Relaxed structures: TiO2

One point defect at a time was put into TiO2: O vacancy (site 2 of 4); Ti vacancy (5-fold site); Ti vacancy (6-fold site). The perfect cell has 36 atoms. Its lattice was held, and the atoms relaxed.

A neutral O vacancy (site 2 of 4) in TiO2 (C2/m), 36-atom cell, relaxed in PBE:
35
Lattice="1.9288 -3.7555 -6.3378 -4.2058 1.8777 -6.3315 6.1347 5.6332 -0.0063" pbc="T T T"
O 1.586 1.868 -10.791
O -0.075 0.014 -10.429
O 3.87 3.753 -10.352
O 1.921 -0.023 -8.662
O 1.958 3.757 -8.706
O -0.301 -1.879 -8.514
O -0.342 1.935 -8.473
O -1.966 0 -8.163
Ti 3.74 0.069 -8.21
Ti -2.402 1.809 -8.208
O 4.174 1.877 -8.17
Ti 3.769 3.755 -8.194
Ti 0.083 0.02 -8.113
Ti 6.222 1.862 -8.123
Ti 0.182 3.755 -8.083
O 3.605 -0.205 -6.359
O 6.441 1.859 -6.364
O -2.536 2.085 -6.364
O 0.298 0.012 -6.346
O 0.314 3.766 -6.316
O 3.54 3.756 -6.328
Ti 3.771 -0.011 -4.601
Ti -2.374 1.903 -4.595
Ti 3.77 3.743 -4.583
Ti 0.116 0.01 -4.492
O -0.371 1.883 -4.475
Ti 6.263 1.873 -4.505
Ti 0.123 3.745 -4.463
O 5.793 3.759 -4.477
O 4.157 1.864 -4.215
O 4.121 5.633 -4.189
O 1.93 0.089 -3.972
O 1.927 3.652 -3.946
O -0.015 0.025 -2.355
O 3.875 3.706 -2.166

A neutral Ti vacancy (5-fold site) in TiO2 (C2/m), 36-atom cell, spin-polarized, relaxed in PBE:
35
Lattice="1.9288 -3.7555 -6.3378 -4.2058 1.8777 -6.3315 6.1347 5.6332 -0.0063" pbc="T T T"
O 2.003 1.767 -10.991
O 0.034 0.023 -10.515
O 3.919 3.85 -10.378
O 1.99 3.567 -8.872
O -0.432 1.766 -8.698
O -0.271 -1.898 -8.622
O 1.944 0.041 -8.612
O -2.006 -0.062 -8.16
Ti -0.024 -0.014 -8.169
Ti -2.435 1.881 -8.185
Ti 3.628 3.708 -8.21
Ti 3.93 -0.125 -8.063
O 4.181 1.882 -8.093
Ti 6.247 1.878 -8.087
O 0.236 -0.037 -6.39
O -2.605 1.884 -6.336
O 6.475 1.902 -6.339
O 3.491 3.697 -6.291
O 3.751 -0.105 -6.237
O 0.36 4.827 -5.759
Ti 0.026 -0.011 -4.582
Ti -2.385 1.876 -4.588
O -0.317 1.867 -4.579
Ti 3.755 3.685 -4.525
O 5.793 3.77 -4.455
Ti 3.611 0.003 -4.361
O 4.249 1.777 -4.426
Ti 6.302 2.03 -4.44
O 4.127 5.625 -4.324
O 1.847 0.013 -4.099
Ti 0.153 3.557 -4.102
O 1.963 3.568 -3.985
O -0.034 -0.034 -2.426
O 3.84 3.857 -2.284
O 2.001 1.826 -1.863

A neutral Ti vacancy (6-fold site) in TiO2 (C2/m), 36-atom cell, spin-polarized, relaxed in PBE:
35
Lattice="1.9288 -3.7555 -6.3378 -4.2058 1.8777 -6.3315 6.1347 5.6332 -0.0063" pbc="T T T"
Ti -0.453 -1.883 -10.767
O 1.561 1.896 -10.831
Ti 2.135 3.699 -10.748
O -0.056 -0.014 -10.543
O 3.907 3.669 -10.502
O 1.692 3.971 -8.89
O -0.127 -1.851 -8.663
O 1.85 0.086 -8.682
O -0.271 1.894 -8.545
Ti 3.581 -0.038 -8.17
O 4.352 1.647 -8.161
Ti -2.418 1.874 -8.19
Ti -0.01 -0.063 -8.052
Ti 0.056 3.737 -8.066
Ti 6.228 1.998 -8.037
O -1.944 0.081 -7.928
O 0.318 -0.126 -6.31
O 3.428 -0.084 -6.303
O -2.43 1.896 -6.335
O 6.457 2.051 -6.319
O 3.649 3.61 -6.284
O 0.356 3.775 -6.323
Ti 3.734 -0.016 -4.572
Ti 0.138 0.073 -4.459
O -0.223 1.888 -4.462
Ti 0.132 3.778 -4.492
Ti 3.735 3.755 -4.515
O 3.993 1.879 -4.381
O 5.786 3.725 -4.419
O 4.195 5.651 -4.312
O 1.894 3.789 -3.956
O 1.931 -0.083 -3.939
O -0.011 -0.024 -2.371
O 4.004 3.81 -2.246
O 2.27 1.915 -1.883
